Relaxed structures: Sc19NbGe12

A second Nb atom was put on Sc sites at different distances from the first, in Nb-doped Sc5Ge3. All runs used one cell of 32 atoms, in which the atoms and the lattice relaxed.

Sc19NbGe12 (P312), relaxed in r2SCAN:
{"group": "P312", "cell": {"a": 7.934, "c": 11.682}, "sites": [["Ge", "6l", 0.0012, 0.3927, 0.8794], ["Ge", "6l", 0.3937, 0.0003, 0.3737], ["Nb", "1c", "1/3", "2/3", 0], ["Sc", "1d", "1/3", "2/3", 0.5], ["Sc", "1e", "2/3", "1/3", 0], ["Sc", "1f", "2/3", "1/3", 0.5], ["Sc", "2h", "1/3", "2/3", 0.2442], ["Sc", "2i", "2/3", "1/3", 0.2477], ["Sc", "6l", 0.0007, 0.2409, 0.6263], ["Sc", "6l", 0.0023, 0.2453, 0.122]]}

Sc19NbGe12 (P312), relaxed in PBEsol:
{"group": "P312", "cell": {"a": 7.874, "c": 11.525}, "sites": [["Ge", "6l", 0.0021, 0.3949, 0.8795], ["Ge", "6l", 0.3948, 0.0003, 0.3737], ["Nb", "1c", "1/3", "2/3", 0], ["Sc", "1d", "1/3", "2/3", 0.5], ["Sc", "1e", "2/3", "1/3", 0], ["Sc", "1f", "2/3", "1/3", 0.5], ["Sc", "2h", "1/3", "2/3", 0.2456], ["Sc", "2i", "2/3", "1/3", 0.2478], ["Sc", "6l", 0.0007, 0.2405, 0.626], ["Sc", "6l", 0.0018, 0.244, 0.1227]]}

Sc9NbGe6 (P-6), close pair, relaxed in r2SCAN:
{"group": "P-6", "cell": {"a": 7.934, "c": 11.557}, "sites": [["Ge", "3j", 0.0607, 0.3338, 0], ["Ge", "3k", 0.0574, 0.3313, 0.5], ["Ge", "6l", 0.0592, 0.7275, 0.2564], ["Nb", "2g", 0, 0, 0.3831], ["Sc", "2g", 0, 0, 0.1314], ["Sc", "2h", "1/3", "2/3", 0.1277], ["Sc", "2h", "1/3", "2/3", 0.3773], ["Sc", "3j", 0.4258, 0.3317, 0], ["Sc", "3k", 0.4176, 0.329, 0.5], ["Sc", "6l", 0.4219, 0.0914, 0.2542]]}

Sc9NbGe6 (P-6), close pair, relaxed in PBEsol:
{"group": "P-6", "cell": {"a": 7.874, "c": 11.405}, "sites": [["Ge", "3j", 0.0617, 0.3339, 0], ["Ge", "3k", 0.0586, 0.3301, 0.5], ["Ge", "6l", 0.0602, 0.7292, 0.2563], ["Nb", "2g", 0, 0, 0.3817], ["Sc", "2g", 0, 0, 0.1304], ["Sc", "2h", "1/3", "2/3", 0.1276], ["Sc", "2h", "1/3", "2/3", 0.3772], ["Sc", "3j", 0.4259, 0.3318, 0], ["Sc", "3k", 0.4191, 0.3298, 0.5], ["Sc", "6l", 0.4228, 0.0917, 0.2536]]}

Sc9NbGe6 (P1), middle pair, relaxed in r2SCAN:
32
Lattice="7.92 0.0062 0.0001 -3.9546 6.8598 -0.0036 0.0002 -0.0059 11.5819" pbc="T T T"
Ge 1.544 2.684 1.326
Sc -0.962 1.684 1.374
Ge -2.403 4.175 1.382
Sc 2.979 5.172 1.433
Sc -2.019 6.851 1.356
Ge 0.866 6.856 1.38
Sc -0.001 4.564 2.81
Sc 3.955 2.286 2.867
Ge 3.118 0.001 4.329
Sc 6.007 0.005 4.33
Sc 0.946 1.643 4.323
Ge 6.362 2.701 4.328
Ge 2.406 4.163 4.329
Sc -2.989 5.208 4.329
Sc 3.951 2.286 5.8
Sc 0.005 4.564 5.794
Sc 2.993 5.188 7.244
Sc 1.921 0 7.294
Ge 4.812 0.007 7.268
Sc -0.95 1.665 7.293
Ge 1.556 2.69 7.336
Ge 5.517 4.17 7.267
Sc 3.953 2.274 8.722
Sc 0 4.56 8.76
Ge 3.064 0.012 10.171
Nb 1.006 1.743 10.175
Ge -1.499 2.666 10.187
Ge 2.406 4.173 10.168
Sc -2.971 5.194 10.17
Sc 2.037 6.856 10.179
Sc 3.948 2.279 11.565
Nb 0.005 4.564 11.552

Sc9NbGe6 (P1), middle pair, relaxed in PBEsol:
32
Lattice="7.8602 0.0053 0.0001 -3.9255 6.808 -0.0029 0.0001 -0.0049 11.4269" pbc="T T T"
Ge 1.533 2.675 1.307
Sc -2.013 6.802 1.347
Sc -0.954 1.663 1.367
Ge -2.373 4.135 1.363
Sc 2.96 5.139 1.417
Ge 0.842 6.798 1.365
Sc 3.923 2.271 2.83
Sc 0.001 4.525 2.788
Sc 5.966 0.004 4.276
Sc 0.938 1.628 4.27
Ge 6.307 2.687 4.274
Ge 2.385 4.126 4.271
Sc -2.97 5.173 4.274
Ge -0.821 6.807 4.268
Sc 3.913 2.271 5.722
Sc 0.01 4.526 5.717
Sc 2.973 5.155 7.145
Sc 1.902 0.001 7.192
Ge 4.766 0.006 7.164
Sc -0.94 1.649 7.191
Ge 1.548 2.676 7.248
Ge 5.479 4.129 7.163
Sc 3.935 2.257 8.603
Sc -0.006 4.535 8.628
Ge 3.05 0.01 10.037
Nb 0.994 1.723 10.034
Ge 2.373 4.128 10.03
Sc -2.956 5.16 10.027
Sc 2.032 6.804 10.034
Ge -1.487 2.658 10.051
Sc 3.922 2.261 11.411
Nb 0.004 4.535 11.4

Sc9NbGe6 (P-31m), far pair, relaxed in r2SCAN:
{"group": "P-31m", "cell": {"a": 7.939, "c": 11.567}, "sites": [["Ge", "6k", 0, 0.3939, 0.3723], ["Ge", "6k", 0, 0.3942, 0.8847], ["Nb", "2c", "1/3", "2/3", 0], ["Sc", "2d", "1/3", "2/3", 0.5], ["Sc", "4h", "1/3", "2/3", 0.2422], ["Sc", "6k", 0, 0.24, 0.6271], ["Sc", "6k", 0, 0.2456, 0.1197]]}

Sc9NbGe6 (P-31m), far pair, relaxed in PBEsol:
{"group": "P-31m", "cell": {"a": 7.877, "c": 11.413}, "sites": [["Ge", "6k", 0, 0.3949, 0.3725], ["Ge", "6k", 0, 0.3958, 0.8846], ["Nb", "2c", "1/3", "2/3", 0], ["Sc", "2d", "1/3", "2/3", 0.5], ["Sc", "4h", "1/3", "2/3", 0.2435], ["Sc", "6k", 0, 0.2398, 0.6266], ["Sc", "6k", 0, 0.2446, 0.1207]]}
